Relaxed structures: Ga7AlP3As5

A uniaxial stress strained Ga7AlP3As5 along [001]. Positive strain is tensile. Indices refer to the conventional cell of the ordered crystal (Cm). The atoms and the rest of the lattice relaxed, so that the only stress is the imposed one.

Ga7AlP3As5 (Cm), relaxed in PBE (VASP):
{"group": "Cm", "cell": {"a": 26.214, "b": 4.001, "c": 6.92, "beta": 95.0}, "sites": [["Al", "2a", 0.0003, 0.5, 0.5074], ["As", "2a", 0.0311, 0, 0.3443], ["As", "2a", 0.1568, 0, 0.7209], ["As", "2a", 0.1576, 0.5, 0.217], ["As", "2a", 0.4054, 0, 0.4704], ["As", "2a", 0.4057, 0.5, 0.9667], ["Ga", "2a", 0.0009, 0, 0.9932], ["Ga", "2a", 0.1229, 0.5, 0.8738], ["Ga", "2a", 0.1258, 0, 0.3754], ["Ga", "2a", 0.2521, 0, 0.7524], ["Ga", "2a", 0.2527, 0.5, 0.2495], ["Ga", "2a", 0.3717, 0.5, 0.6236], ["Ga", "2a", 0.3735, 0, 0.1246], ["P", "2a", 0.0311, 0.5, 0.8432], ["P", "2a", 0.2805, 0.5, 0.5937], ["P", "2a", 0.282, 0, 0.0941]]}

Ga7AlP3As5 (Cm), -3% uniaxial strain along [001], relaxed in PBE (VASP):
{"group": "Cm", "cell": {"a": 26.294, "b": 4.039, "c": 6.713, "beta": 94.11}, "sites": [["Al", "2a", 0, 0.5, 0.4942], ["As", "2a", 0.094, 0, 0.0318], ["As", "2a", 0.0945, 0.5, 0.528], ["As", "2a", 0.3421, 0, 0.7818], ["As", "2a", 0.3429, 0.5, 0.2771], ["As", "2a", 0.4686, 0.5, 0.6535], ["Ga", "2a", 0.1268, 0.5, 0.8773], ["Ga", "2a", 0.1286, 0, 0.378], ["Ga", "2a", 0.2475, 0, 0.7521], ["Ga", "2a", 0.2481, 0.5, 0.249], ["Ga", "2a", 0.3743, 0.5, 0.6263], ["Ga", "2a", 0.3774, 0, 0.1279], ["Ga", "2a", 0.4993, 0.5, 0.0079], ["P", "2a", 0.2178, 0.5, 0.9048], ["P", "2a", 0.2194, 0, 0.405], ["P", "2a", 0.4687, 0, 0.1553]]}

Ga7AlP3As5 (Cm), -1.5% uniaxial strain along [001], relaxed in PBE (VASP):
{"group": "Cm", "cell": {"a": 26.256, "b": 4.019, "c": 6.816, "beta": 94.59}, "sites": [["Al", "2a", 0.4999, 0, 0.4933], ["As", "2a", 0.0941, 0, 0.0326], ["As", "2a", 0.0945, 0.5, 0.5289], ["As", "2a", 0.3423, 0, 0.7825], ["As", "2a", 0.3431, 0.5, 0.2782], ["As", "2a", 0.4687, 0.5, 0.6546], ["Ga", "2a", 0.1266, 0.5, 0.8764], ["Ga", "2a", 0.1285, 0, 0.3773], ["Ga", "2a", 0.2474, 0, 0.7513], ["Ga", "2a", 0.248, 0.5, 0.2482], ["Ga", "2a", 0.3742, 0.5, 0.6255], ["Ga", "2a", 0.3772, 0, 0.1271], ["Ga", "2a", 0.4992, 0.5, 0.0072], ["P", "2a", 0.2179, 0.5, 0.9054], ["P", "2a", 0.2195, 0, 0.4057], ["P", "2a", 0.4688, 0, 0.156]]}

Ga7AlP3As5 (Cm), +1.5% uniaxial strain along [001], relaxed in PBE (VASP):
{"group": "Cm", "cell": {"a": 26.168, "b": 3.985, "c": 7.024, "beta": 95.39}, "sites": [["Al", "2a", 0.0005, 0.5, 0.5081], ["As", "2a", 0.0309, 0, 0.3433], ["As", "2a", 0.1567, 0, 0.72], ["As", "2a", 0.1574, 0.5, 0.2165], ["As", "2a", 0.4053, 0, 0.4698], ["As", "2a", 0.4056, 0.5, 0.9662], ["Ga", "2a", 0.0009, 0, 0.9936], ["Ga", "2a", 0.1231, 0.5, 0.8746], ["Ga", "2a", 0.1259, 0, 0.3761], ["Ga", "2a", 0.2522, 0, 0.7527], ["Ga", "2a", 0.2528, 0.5, 0.25], ["Ga", "2a", 0.3719, 0.5, 0.6244], ["Ga", "2a", 0.3736, 0, 0.1256], ["P", "2a", 0.031, 0.5, 0.8425], ["P", "2a", 0.2804, 0.5, 0.5931], ["P", "2a", 0.2819, 0, 0.0935]]}

Ga7AlP3As5 (Cm), +3% uniaxial strain along [001], relaxed in PBE (VASP):
{"group": "Cm", "cell": {"a": 26.12, "b": 3.971, "c": 7.128, "beta": 95.75}, "sites": [["Al", "2a", 0.4993, 0, 0.4912], ["As", "2a", 0.0946, 0, 0.0343], ["As", "2a", 0.0948, 0.5, 0.5307], ["As", "2a", 0.3428, 0, 0.7839], ["As", "2a", 0.3434, 0.5, 0.2807], ["As", "2a", 0.4693, 0.5, 0.6573], ["Ga", "2a", 0.1262, 0.5, 0.8736], ["Ga", "2a", 0.128, 0, 0.3749], ["Ga", "2a", 0.2472, 0, 0.7498], ["Ga", "2a", 0.2477, 0.5, 0.2472], ["Ga", "2a", 0.3741, 0.5, 0.6233], ["Ga", "2a", 0.3767, 0, 0.1247], ["Ga", "2a", 0.499, 0.5, 0.006], ["P", "2a", 0.2182, 0.5, 0.9071], ["P", "2a", 0.2197, 0, 0.4074], ["P", "2a", 0.4691, 0, 0.158]]}

Ga7AlP3As5 (Cm), +3% uniaxial strain along [001], other dimensions held, relaxed in PBE (VASP):
{"group": "Cm", "cell": {"a": 26.22, "b": 4.001, "c": 7.128, "beta": 95.15}, "sites": [["Al", "2a", 0.4994, 0, 0.4911], ["As", "2a", 0.0946, 0, 0.0345], ["As", "2a", 0.0947, 0.5, 0.531], ["As", "2a", 0.3428, 0, 0.7838], ["As", "2a", 0.3434, 0.5, 0.2806], ["As", "2a", 0.4693, 0.5, 0.657], ["Ga", "2a", 0.1263, 0.5, 0.874], ["Ga", "2a", 0.128, 0, 0.3753], ["Ga", "2a", 0.2472, 0, 0.7497], ["Ga", "2a", 0.2477, 0.5, 0.2471], ["Ga", "2a", 0.3741, 0.5, 0.6233], ["Ga", "2a", 0.3767, 0, 0.1248], ["Ga", "2a", 0.499, 0.5, 0.0059], ["P", "2a", 0.2181, 0.5, 0.9068], ["P", "2a", 0.2196, 0, 0.4071], ["P", "2a", 0.4691, 0, 0.1579]]}
